Relaxed structures: MgScGe2

Biaxial strain was applied to MgScGe2 in the (001) plane. Positive strain is tensile. Indices refer to the conventional cell of the ordered crystal (Amm2). The atoms and the rest of the lattice relaxed, so that the only stress is the imposed one.

MgScGe2 (Amm2), -1.6% biaxial strain in the (001) plane, relaxed in PBEsol (GPAW):
{"group": "Amm2", "cell": {"a": 3.686, "b": 3.976, "c": 10.051}, "sites": [["Ge", "2a", 0, 0, 0.5878], ["Ge", "2b", 0.5, 0, 0.4079], ["Mg", "2b", 0.5, 0, 0.1397], ["Sc", "2a", 0, 0, 0.8646]]}

MgScGe2 (Amm2), -0.8% biaxial strain in the (001) plane, relaxed in PBEsol (GPAW):
{"group": "Amm2", "cell": {"a": 3.716, "b": 4.008, "c": 10.012}, "sites": [["Ge", "2a", 0, 0, 0.5881], ["Ge", "2b", 0.5, 0, 0.4078], ["Mg", "2b", 0.5, 0, 0.1387], ["Sc", "2a", 0, 0, 0.8654]]}

MgScGe2 (Amm2), +0.8% biaxial strain in the (001) plane, relaxed in PBEsol (GPAW):
{"group": "Amm2", "cell": {"a": 3.776, "b": 4.073, "c": 9.939}, "sites": [["Ge", "2a", 0, 0, 0.5884], ["Ge", "2b", 0.5, 0, 0.4078], ["Mg", "2b", 0.5, 0, 0.137], ["Sc", "2a", 0, 0, 0.8668]]}

MgScGe2 (Amm2), +1.6% biaxial strain in the (001) plane, relaxed in PBEsol (GPAW):
{"group": "Amm2", "cell": {"a": 3.806, "b": 4.105, "c": 9.904}, "sites": [["Ge", "2a", 0, 0, 0.5886], ["Ge", "2b", 0.5, 0, 0.4078], ["Mg", "2b", 0.5, 0, 0.1362], ["Sc", "2a", 0, 0, 0.8674]]}

MgScGe2 (Amm2), +1.6% biaxial strain in the (001) plane, other dimensions held, relaxed in PBEsol (GPAW):
{"group": "Amm2", "cell": {"a": 3.806, "b": 4.105, "c": 9.974}, "sites": [["Ge", "2a", 0, 0, 0.5883], ["Ge", "2b", 0.5, 0, 0.4079], ["Mg", "2b", 0.5, 0, 0.1367], ["Sc", "2a", 0, 0, 0.8672]]}
